Relaxed structures: InGa2As3

In strained InGa2As3, one Ga atom in 8 (site 2 of 2) was replaced by Si or Pb. All runs used one cell of 24 atoms, in which the atoms and the lattice normal to the strained plane relaxed.

InGa2As3 (Cm), under +0.8% of biaxial strain in the (10-10) plane ({211} on the underlying cubic axes), relaxed in r2SCAN:
{"group": "Cm", "cell": {"a": 7.091, "b": 4.137, "c": 10.172, "beta": 90.18}, "sites": [["As", "2a", 0.0003, 0, 0.2497], ["As", "2a", 0.1671, 0.5, 0.5686], ["As", "2a", 0.3337, 0, 0.929], ["Ga", "2a", 0.1664, 0.5, 0.3273], ["Ga", "2a", 0.4998, 0.5, 0.007], ["In", "2a", 0.3327, 0, 0.6683]]}

Si substituting for Ga (site 2 of 2) in InGa2As3 (Cm), under +0.8% of biaxial strain in the (10-10) plane ({211} on the underlying cubic axes), 1 in 8, relaxed in PBEsol:
24
Lattice="4.1366 -0.0246 -7.0951 4.1366 0.0246 7.0951 4.1366 -10.1713 -0.0348" pbc="T T T"
Ga 8.273 -6.845 -4.779
Ga 6.186 -10.123 -3.592
As 6.168 -7.627 -3.595
In 4.137 -3.347 -2.374
As 4.137 -0.677 -2.376
Ga 6.18 -6.83 -1.193
As 6.203 -4.379 -1.209
Ga 4.137 -10.119 -0.027
Ga 8.273 -10.133 -0.011
As 4.137 -7.645 -0.026
As 8.273 -7.63 0.006
In 2.071 -3.386 1.17
In 6.202 -3.386 1.17
As 2.059 -0.733 1.185
As 6.214 -0.733 1.185
Si 8.273 -6.844 2.336
As 8.273 -4.453 2.356
As 4.137 -4.374 2.36
Ga 6.224 -10.098 3.503
As 6.242 -7.603 3.5
In 4.137 -3.336 4.725
As 4.137 -0.695 4.732
Ga 6.23 -6.805 5.902
As 6.207 -4.354 5.886

Si substituting for Ga (site 2 of 2) in InGa2As3 (Cm), under +0.8% of biaxial strain in the (10-10) plane ({211} on the underlying cubic axes), 1 in 8, relaxed in r2SCAN:
24
Lattice="4.1366 -0.018 -7.1283 4.1366 0.018 7.1283 4.1366 -10.1713 -0.0255" pbc="T T T"
Ga 8.273 -6.84 -4.796
Ga 6.187 -10.119 -3.599
As 6.168 -7.623 -3.604
In 4.137 -3.35 -2.384
As 4.137 -0.674 -2.385
Ga 6.181 -6.83 -1.194
Ga 10.366 -6.83 -1.194
As 6.203 -4.38 -1.208
Ga 4.137 -10.115 -0.019
Ga 8.273 -10.131 -0.004
As 4.137 -7.641 -0.018
As 8.273 -7.629 0.016
In 2.071 -3.388 1.176
In 6.202 -3.388 1.176
As 2.06 -0.73 1.193
As 6.214 -0.73 1.193
Si 8.273 -6.847 2.352
As 8.273 -4.459 2.371
As 4.137 -4.376 2.375
Ga 6.223 -10.101 3.529
As 6.242 -7.605 3.524
In 4.137 -3.345 4.749
As 4.137 -0.698 4.756
As 6.207 -4.362 5.92

Pb substituting for Ga (site 2 of 2) in InGa2As3 (Cm), under +0.8% of biaxial strain in the (10-10) plane ({211} on the underlying cubic axes), 1 in 8, relaxed in PBEsol:
24
Lattice="4.1366 0.0066 -7.2271 4.1366 -0.0066 7.2271 4.1366 -10.1712 0.0093" pbc="T T T"
Ga 8.273 -6.831 -4.839
Ga 2.086 -0.004 -3.602
Ga 6.187 -0.004 -3.602
As 6.368 -7.706 -3.51
As 4.137 -0.761 -2.389
In 4.137 -3.379 -2.347
Ga 6.184 -6.833 -1.192
Ga 10.362 -6.833 -1.192
As 6.222 -4.384 -1.192
As 8.273 -7.691 -0.188
Ga 4.137 -10.126 0.006
Ga 8.273 -10.136 -0.015
As 4.137 -7.644 0.006
In 2.116 -3.32 1.178
In 6.158 -3.32 1.178
As 2.079 -0.679 1.2
As 6.194 -0.679 1.2
Pb 8.273 -6.85 2.405
As 4.137 -4.379 2.42
As 8.273 -4.141 2.413
As 6.042 -7.713 3.718
In 4.137 -3.37 4.814
As 4.137 -0.718 4.826
As 6.188 -4.391 6.035

Pb substituting for Ga (site 2 of 2) in InGa2As3 (Cm), under +0.8% of biaxial strain in the (10-10) plane ({211} on the underlying cubic axes), 1 in 8, relaxed in r2SCAN:
24
Lattice="4.1366 0.0119 -7.2614 4.1366 -0.0119 7.2614 4.1366 -10.1712 0.0168" pbc="T T T"
Ga 8.273 -6.83 -4.85
Ga 2.088 0.002 -3.617
Ga 6.185 0.002 -3.617
As 6.366 -7.702 -3.52
In 4.137 -3.384 -2.358
As 4.137 -0.763 -2.397
Ga 6.19 -6.836 -1.197
Ga 10.357 -6.836 -1.197
As 6.222 -4.386 -1.192
As 8.273 -7.692 -0.186
Ga 4.137 -10.12 0.013
Ga 8.273 -10.134 -0.011
As 4.137 -7.637 0.013
In 2.114 -3.322 1.185
In 6.159 -3.322 1.185
As 2.081 -0.676 1.207
As 6.193 -0.676 1.207
Pb 8.273 -6.851 2.416
As 4.137 -4.383 2.434
As 8.273 -4.137 2.43
As 6.044 -7.714 3.742
In 4.137 -3.378 4.838
As 4.137 -0.72 4.851
As 6.188 -4.398 6.07
